Zr2WTaSi4 (Pm)

Zr2WTaSi4 was built from Zr2WTiSi4 (Pm; itself made from TiSi by substitution) by replacing Ti by Ta.

VASP relaxed the cell in LDA, with PBE PAW potentials (Si, Zr_sv, Ta_pv, W_sv), a 450 eV cutoff, Gaussian smearing of 0.1 eV. A copy was also relaxed with the machine-learned potential SevenNet-0 and r2SCAN (VASP).

Computing times, on virtual CPUs of a shared server
Method | k-points | One run
LDA (VASP) | 7×10×5 | 3 min on 1 CPU
r2SCAN (VASP) | 7×10×5 | 3 min on 6 CPUs
SevenNet-0 | n/a | under 1 s on 1 CPU
One run is the wall time to compute the 8-atom cell from scratch, at fixed geometry with those k-points, plus any analysis of its bands, orbitals and charges, which differs between methods.

The density of states is a broadened average over interpolated bands, and can be 20% or more from the value at the Fermi level itself.

data_Zr2WTaSi4
_symmetry_space_group_name_H-M 'Pm'
_symmetry_Int_Tables_number 6
_cell_length_a 5.049
_cell_length_b 3.857
_cell_length_c 6.416
_cell_angle_alpha 90
_cell_angle_beta 92.21
_cell_angle_gamma 90
loop_
_atom_site_label
_atom_site_fract_x
_atom_site_fract_y
_atom_site_fract_z
Si1 0.8611 0.5 0.441
Si2 0.1323 0 0.5435
Si3 0.3512 0 0.0426
Si4 0.6571 0.5 0.9706
Ta1 0.1361 0.5 0.823
Zr1 0.3635 0.5 0.3238
Zr2 0.6337 0 0.6782
W1 0.865 0 0.1773

Method | Formation energy (eV/atom) | Volume per atom (Å³) | Bulk modulus (GPa) | Density of states at E_F (states/eV per atom)
LDA | −0.588 | 15.61 | n/a | 0.59
SevenNet-0 | −0.653 | 16.21 | 166 | n/a
r2SCAN | n/a | 16.08 | n/a | 0.46

It has no band gap in LDA, and the states at the Fermi level are mainly W d and Zr d.

At 0 K, SevenNet-0 finds a vibration that is very soft or unstable.